Relaxed structures: TaMo3S4Se4

In TaMo3S4Se4, every Mo atom was replaced by Ti, V, Sn or Re. Each began in the structure of TaMo3S4Se4, and the atoms and the lattice relaxed within its symmetry.

TaMo3S4Se4 (P3m1), relaxed in rVV10:
{"group": "P3m1", "cell": {"a": 3.32, "c": 25.483}, "sites": [["Mo", "1a", 0, 0, 0.3795], ["Mo", "1c", "2/3", "1/3", 0.1301], ["Mo", "1c", "2/3", "1/3", 0.6198], ["S", "1a", 0, 0, 0.5592], ["S", "1a", 0, 0, 0.6804], ["S", "1c", "2/3", "1/3", 0.3189], ["S", "1c", "2/3", "1/3", 0.4401], ["Se", "1a", 0, 0, 0.0635], ["Se", "1a", 0, 0, 0.1968], ["Se", "1c", "2/3", "1/3", 0.8017], ["Se", "1c", "2/3", "1/3", 0.9394], ["Ta", "1a", 0, 0, 0.8706]]}

TaMo3S4Se4 (P3m1), relaxed in r2SCAN+D3(BJ):
{"group": "P3m1", "cell": {"a": 3.271, "c": 25.275}, "sites": [["Mo", "1a", 0, 0, 0.3791], ["Mo", "1c", "2/3", "1/3", 0.1295], ["Mo", "1c", "2/3", "1/3", 0.6203], ["S", "1a", 0, 0, 0.5601], ["S", "1a", 0, 0, 0.6806], ["S", "1c", "2/3", "1/3", 0.3189], ["S", "1c", "2/3", "1/3", 0.4394], ["Se", "1a", 0, 0, 0.0637], ["Se", "1a", 0, 0, 0.1955], ["Se", "1c", "2/3", "1/3", 0.8029], ["Se", "1c", "2/3", "1/3", 0.939], ["Ta", "1a", 0, 0, 0.871]]}

TaMo3S4Se4 (P3m1), relaxed in HSE06+D3(BJ):
{"group": "P3m1", "cell": {"a": 3.209, "c": 24.343}, "sites": [["Mo", "1a", 0, 0, 0.3787], ["Mo", "1c", "2/3", "1/3", 0.1291], ["Mo", "1c", "2/3", "1/3", 0.6207], ["S", "1a", 0, 0, 0.5583], ["S", "1a", 0, 0, 0.6831], ["S", "1c", "2/3", "1/3", 0.3162], ["S", "1c", "2/3", "1/3", 0.4411], ["Se", "1a", 0, 0, 0.0608], ["Se", "1a", 0, 0, 0.1974], ["Se", "1c", "2/3", "1/3", 0.8006], ["Se", "1c", "2/3", "1/3", 0.9425], ["Ta", "1a", 0, 0, 0.8716]]}

TaTi3S4Se4 (P3m1), relaxed in r2SCAN+D3(BJ):
{"group": "P3m1", "cell": {"a": 3.4, "c": 24.785}, "sites": [["S", "1a", 0, 0, 0.5603], ["S", "1a", 0, 0, 0.6794], ["S", "1c", "2/3", "1/3", 0.3202], ["S", "1c", "2/3", "1/3", 0.4393], ["Se", "1a", 0, 0, 0.0652], ["Se", "1a", 0, 0, 0.1956], ["Se", "1c", "2/3", "1/3", 0.8024], ["Se", "1c", "2/3", "1/3", 0.9376], ["Ta", "1a", 0, 0, 0.8699], ["Ti", "1a", 0, 0, 0.3799], ["Ti", "1c", "2/3", "1/3", 0.1306], ["Ti", "1c", "2/3", "1/3", 0.6197]]}

TaTi3S4Se4 (P3m1), relaxed in HSE06+D3(BJ):
{"group": "P3m1", "cell": {"a": 3.349, "c": 24.021}, "sites": [["S", "1a", 0, 0, 0.5598], ["S", "1a", 0, 0, 0.682], ["S", "1c", "2/3", "1/3", 0.318], ["S", "1c", "2/3", "1/3", 0.4404], ["Se", "1a", 0, 0, 0.0624], ["Se", "1a", 0, 0, 0.1963], ["Se", "1c", "2/3", "1/3", 0.8006], ["Se", "1c", "2/3", "1/3", 0.9404], ["Ta", "1a", 0, 0, 0.8705], ["Ti", "1a", 0, 0, 0.3793], ["Ti", "1c", "2/3", "1/3", 0.1294], ["Ti", "1c", "2/3", "1/3", 0.6208]]}

TaV3S4Se4 (P3m1), spin-polarized, relaxed in r2SCAN+D3(BJ) (doubtful):
{"group": "P3m1", "cell": {"a": 3.292, "c": 24.833}, "sites": [["S", "1a", 0, 0, 0.5602], ["S", "1a", 0, 0, 0.6769], ["S", "1c", "2/3", "1/3", 0.3213], ["S", "1c", "2/3", "1/3", 0.438], ["Se", "1a", 0, 0, 0.0677], ["Se", "1a", 0, 0, 0.1956], ["Se", "1c", "2/3", "1/3", 0.801], ["Se", "1c", "2/3", "1/3", 0.9394], ["Ta", "1a", 0, 0, 0.8701], ["V", "1a", 0, 0, 0.3797], ["V", "1c", "2/3", "1/3", 0.1317], ["V", "1c", "2/3", "1/3", 0.6185]]}

TaV3S4Se4 (P3m1), spin-polarized, relaxed in HSE06+D3(BJ) (doubtful):
{"group": "P3m1", "cell": {"a": 3.243, "c": 23.788}, "sites": [["S", "1a", 0, 0, 0.5581], ["S", "1a", 0, 0, 0.6787], ["S", "1c", "2/3", "1/3", 0.3189], ["S", "1c", "2/3", "1/3", 0.4395], ["Se", "1a", 0, 0, 0.0655], ["Se", "1a", 0, 0, 0.1981], ["Se", "1c", "2/3", "1/3", 0.7983], ["Se", "1c", "2/3", "1/3", 0.9429], ["Ta", "1a", 0, 0, 0.8706], ["V", "1a", 0, 0, 0.3792], ["V", "1c", "2/3", "1/3", 0.1319], ["V", "1c", "2/3", "1/3", 0.6183]]}

TaSn3S4Se4 (P3m1), unstable to distortion according to a learned potential, relaxed in rVV10:
{"group": "P3m1", "cell": {"a": 3.662, "c": 24.693}, "sites": [["S", "1a", 0, 0, 0.5554], ["S", "1a", 0, 0, 0.688], ["S", "1c", "2/3", "1/3", 0.3111], ["S", "1c", "2/3", "1/3", 0.4439], ["Se", "1a", 0, 0, 0.0569], ["Se", "1a", 0, 0, 0.2024], ["Se", "1c", "2/3", "1/3", 0.8046], ["Se", "1c", "2/3", "1/3", 0.9374], ["Sn", "1a", 0, 0, 0.3781], ["Sn", "1c", "2/3", "1/3", 0.1299], ["Sn", "1c", "2/3", "1/3", 0.6214], ["Ta", "1a", 0, 0, 0.8709]]}

TaSn3S4Se4 (P3m1), unstable to distortion according to a learned potential, relaxed in r2SCAN+D3(BJ):
{"group": "P3m1", "cell": {"a": 3.582, "c": 25.077}, "sites": [["S", "1a", 0, 0, 0.5594], ["S", "1a", 0, 0, 0.6871], ["S", "1c", "2/3", "1/3", 0.3142], ["S", "1c", "2/3", "1/3", 0.4419], ["Se", "1a", 0, 0, 0.0579], ["Se", "1a", 0, 0, 0.1962], ["Se", "1c", "2/3", "1/3", 0.807], ["Se", "1c", "2/3", "1/3", 0.9362], ["Sn", "1a", 0, 0, 0.3783], ["Sn", "1c", "2/3", "1/3", 0.1272], ["Sn", "1c", "2/3", "1/3", 0.6231], ["Ta", "1a", 0, 0, 0.8716]]}

TaSn3S4Se4 (P3m1), unstable to distortion according to a learned potential, relaxed in HSE06+D3(BJ):
{"group": "P3m1", "cell": {"a": 3.535, "c": 24.233}, "sites": [["S", "1a", 0, 0, 0.559], ["S", "1a", 0, 0, 0.6899], ["S", "1c", "2/3", "1/3", 0.312], ["S", "1c", "2/3", "1/3", 0.4429], ["Se", "1a", 0, 0, 0.0548], ["Se", "1a", 0, 0, 0.1968], ["Se", "1c", "2/3", "1/3", 0.8054], ["Se", "1c", "2/3", "1/3", 0.9391], ["Sn", "1a", 0, 0, 0.3777], ["Sn", "1c", "2/3", "1/3", 0.1259], ["Sn", "1c", "2/3", "1/3", 0.6243], ["Ta", "1a", 0, 0, 0.8723]]}

TaRe3S4Se4 (P3m1), spin-polarized, unstable to distortion according to a learned potential, relaxed in r2SCAN+D3(BJ) (doubtful):
{"group": "P3m1", "cell": {"a": 3.331, "c": 24.496}, "sites": [["Re", "1a", 0, 0, 0.3789], ["Re", "1c", "2/3", "1/3", 0.1302], ["Re", "1c", "2/3", "1/3", 0.6195], ["S", "1a", 0, 0, 0.5611], ["S", "1a", 0, 0, 0.6782], ["S", "1c", "2/3", "1/3", 0.3202], ["S", "1c", "2/3", "1/3", 0.4374], ["Se", "1a", 0, 0, 0.0646], ["Se", "1a", 0, 0, 0.1957], ["Se", "1c", "2/3", "1/3", 0.802], ["Se", "1c", "2/3", "1/3", 0.9408], ["Ta", "1a", 0, 0, 0.8714]]}

TaRe3S4Se4 (P3m1), spin-polarized, unstable to distortion according to a learned potential, relaxed in HSE06+D3(BJ) (doubtful):
{"group": "P3m1", "cell": {"a": 3.276, "c": 23.586}, "sites": [["Re", "1a", 0, 0, 0.3787], ["Re", "1c", "2/3", "1/3", 0.1301], ["Re", "1c", "2/3", "1/3", 0.6198], ["S", "1a", 0, 0, 0.5595], ["S", "1a", 0, 0, 0.6806], ["S", "1c", "2/3", "1/3", 0.3173], ["S", "1c", "2/3", "1/3", 0.4397], ["Se", "1a", 0, 0, 0.0616], ["Se", "1a", 0, 0, 0.1985], ["Se", "1c", "2/3", "1/3", 0.7992], ["Se", "1c", "2/3", "1/3", 0.9435], ["Ta", "1a", 0, 0, 0.8714]]}

TaTi3S4Se4 (P3m1), held on the lattice of TaMo3S4Se4, relaxed in rVV10:
{"group": "P3m1", "cell": {"a": 3.32, "c": 25.479}, "sites": [["S", "1a", 0, 0, 0.5602], ["S", "1a", 0, 0, 0.6797], ["S", "1c", "2/3", "1/3", 0.3202], ["S", "1c", "2/3", "1/3", 0.4398], ["Se", "1a", 0, 0, 0.0645], ["Se", "1a", 0, 0, 0.1967], ["Se", "1c", "2/3", "1/3", 0.8005], ["Se", "1c", "2/3", "1/3", 0.9384], ["Ta", "1a", 0, 0, 0.8693], ["Ti", "1a", 0, 0, 0.3802], ["Ti", "1c", "2/3", "1/3", 0.1309], ["Ti", "1c", "2/3", "1/3", 0.6196]]}

TaTi3S4Se4 (P3m1), held on the lattice of TaMo3S4Se4, relaxed in r2SCAN+D3(BJ):
{"group": "P3m1", "cell": {"a": 3.271, "c": 25.275}, "sites": [["S", "1a", 0, 0, 0.5609], ["S", "1a", 0, 0, 0.6802], ["S", "1c", "2/3", "1/3", 0.3199], ["S", "1c", "2/3", "1/3", 0.4392], ["Se", "1a", 0, 0, 0.0644], ["Se", "1a", 0, 0, 0.1952], ["Se", "1c", "2/3", "1/3", 0.802], ["Se", "1c", "2/3", "1/3", 0.9381], ["Ta", "1a", 0, 0, 0.87], ["Ti", "1a", 0, 0, 0.3797], ["Ti", "1c", "2/3", "1/3", 0.13], ["Ti", "1c", "2/3", "1/3", 0.6203]]}

TaTi3S4Se4 (P3m1), held on the lattice of TaMo3S4Se4, relaxed in HSE06+D3(BJ):
{"group": "P3m1", "cell": {"a": 3.209, "c": 24.339}, "sites": [["S", "1a", 0, 0, 0.5595], ["S", "1a", 0, 0, 0.6828], ["S", "1c", "2/3", "1/3", 0.3173], ["S", "1c", "2/3", "1/3", 0.4408], ["Se", "1a", 0, 0, 0.0615], ["Se", "1a", 0, 0, 0.1968], ["Se", "1c", "2/3", "1/3", 0.7998], ["Se", "1c", "2/3", "1/3", 0.9416], ["Ta", "1a", 0, 0, 0.8706], ["Ti", "1a", 0, 0, 0.3791], ["Ti", "1c", "2/3", "1/3", 0.1293], ["Ti", "1c", "2/3", "1/3", 0.621]]}
